Computed properties of GeTa3C3Sn (R3m)

This crystal was modelled from GeSi3C3Sn (R3m; itself made from SiC by substitution) by replacing Si by Ta.

Method
VASP relaxed the cell in PBEsol, with PBE PAW potentials (C, Ge_d, Sn_d, Ta_pv), a 520 eV cutoff, Gaussian smearing of 0.1 eV. A copy was also relaxed with the machine-learned potential PET-OMAD-S.

Computing times, on virtual CPUs of a shared server
Method | k-points | One run
PBEsol (VASP) | 10×10×10 | 4.2 min on 2 CPUs
TPSS (VASP) | 10×10×10 | 3.9 min on 6 CPUs
PET-OMAD-S | n/a | under 1 s on 1 CPU
One run is the wall time to compute the 8-atom cell from scratch, at fixed geometry with those k-points, plus any analysis of its bands, orbitals and charges, which differs between methods.

A machine-learned potential finds that this structure, once disturbed, distorts and gains at least 73 meV per atom. The density of states is a broadened average over interpolated bands, and can be 20% or more from the value at the Fermi level itself. The formation energy's elemental references include diamond-cubic C.

Structure
The crystal is trigonal (R3m). Its primitive cell in JSON:
{"lattice_angstrom": [[3.3444, 0.0, 0.0], [-1.6722, -2.8963, 0.0], [0.0, 1.9309, -13.2393]], "species": ["C", "C", "C", "Ta", "Ta", "Ta", "Ge", "Sn"], "fractional": [[0.0093, 0.0186, 0.0279], [0.7542, 0.5085, 0.2627], [0.49, 0.98, 0.47], [0.8072, 0.6144, 0.4216], [0.5412, 0.0824, 0.6236], [0.3237, 0.6474, 0.9711], [0.258, 0.5161, 0.7741], [0.0663, 0.1326, 0.1989]]}

Properties
Formation energy (eV/atom): PBEsol gives 0.408, PET-OMAD-S gives 0.391
Volume per atom (Å³): PBEsol gives 16.03, PET-OMAD-S gives 15.98
Bulk modulus (GPa): PET-OMAD-S gives 161
Density of states at E_F (states/eV per atom): PBEsol gives 0.52

It has no band gap in PBEsol, and the states at the Fermi level are mainly Ta d.

Stability
At 0 K, PET-OMAD-S finds a vibration that is very soft or unstable. In PBEsol it is unstable against its elements.